Relaxed structures: CdTe

One point defect at a time was put into CdTe: Cd vacancy; Cd-on-Te antisite; H interstitial. The perfect cell has 32 atoms. Its lattice was held, and the atoms relaxed.

A neutral Cd-on-Te antisite in CdTe (F-43m), 32-atom cell, spin-polarized, relaxed in PBE:
{"group": "I-43m", "cell": {"a": 13.237}, "sites": [["Cd", "2a", 0, 0, 0], ["Cd", "8c", 0.1276, 0.1276, 0.1276], ["Cd", "24g", 0.1242, 0.375, 0.375], ["Te", "6b", 0, 0, 0.5], ["Te", "24g", 0.0013, 0.2502, 0.7498]]}

A neutral H interstitial in CdTe (F-43m), 32-atom cell, relaxed in PBE:
{"group": "R3m", "cell": {"a": 18.719, "c": 11.463}, "sites": [["Cd", "3a", 0, 0, 0.2738], ["Cd", "9b", 0.0879, 0.1758, 0.9088], ["Cd", "9b", 0.1672, 0.3345, 0.5798], ["Cd", "9b", 0.1678, 0.0839, 0.5846], ["Cd", "18c", 0.0001, 0.2505, 0.2505], ["H", "3a", 0, 0, 0.1077], ["Te", "3a", 0, 0, 0.9431], ["Te", "9b", 0.0005, 0.5003, 0.9985], ["Te", "9b", 0.0842, 0.1685, 0.6607], ["Te", "9b", 0.1706, 0.0853, 0.3363], ["Te", "18c", 0.0835, 0.4162, 0.6669]]}
